CsLuZnF6 (P312)

This crystal was built from CsScHgF6 (P312) by replacing Hg by Zn, then replacing Sc by Lu.

How was it computed?
We optimised the atoms and lattice with plane-wave PBEsol in GPAW, keeping the symmetry. We then ran the hybrid HSE06 (VASP) on the result. For comparison we relaxed it with the machine-learned potential PET-MAD-S 1.6+D3(BJ).

Computing times, on virtual CPUs of a shared Intel Xeon server
Method | k-points | One run
PBEsol (GPAW) | 6×6×4 | 1.8 min on 2 CPUs
r2SCAN (GPAW) | 6×6×4 | 5.6 min on 4 CPUs
MGGAC (VASP) | 6×6×4 | not given
DD-r2SCANH (VASP) | 3×3×3 | not given
HSE06 (VASP) | 3×3×3 | not given
HSE06+BSE (VASP) | 4×4×3 | not given
PET-MAD-S 1.6+D3(BJ) | n/a | under 1 s on 1 CPU
One run is the wall time to compute the 9-atom cell from scratch, at fixed geometry with those k-points, plus any analysis of its bands, orbitals and charges, which differs between methods. One run of DD-r2SCANH (VASP) leaves out the run for its permittivity. The time of a method with +BSE in its name includes its semilocal bands and screening, but not the run whose gap it borrows.

Where are the atoms?
The crystal is trigonal (P312). Its primitive cell in POSCAR format:
CsLuZnF6
1.0
5.652 0 0
-2.826 4.8948 0
0 0 6.3454
F Lu Cs Zn
6 1 1 1
Direct
0.3864 0.9884 0.3171
0.0116 0.398 0.3171
0.602 0.6136 0.3171
0.0116 0.6136 0.6829
0.602 0.9884 0.6829
0.3864 0.398 0.6829
0.6667 0.3333 0.5
0 0 0
0.3333 0.6667 0.5

Cs has 6 F at 2.99 Å; Lu has 6 F at 2.14 Å; Zn has 6 F at 2.05 Å.

What is known of its stability?
At 0 K, PBEsol finds no imaginary vibration at the zone centre.

What does the calculation predict?
Band gap (eV): PBEsol gives 5.22, HSE06 gives 7.64
Formation energy (eV/atom): PBEsol gives −3.164, PET-MAD-S 1.6+D3(BJ) gives −3.478
Volume per atom (Å³): PBEsol gives 19.51, PET-MAD-S 1.6+D3(BJ) gives 19.28
Bulk modulus (GPa): PBEsol gives 32, PET-MAD-S 1.6+D3(BJ) gives 33
Harmonic-mean electron mass (m_e): PBEsol gives 0.562
Shear modulus (GPa): PBEsol gives 12, PET-MAD-S 1.6+D3(BJ) gives 11

In PBEsol the gap is direct; the valence edge is mainly F p, Zn d and Lu f; the conduction edge is mainly Zn s and F s. The hybrid DD-r2SCANH in the program VASP disagrees on the band gap, giving 11.27 eV.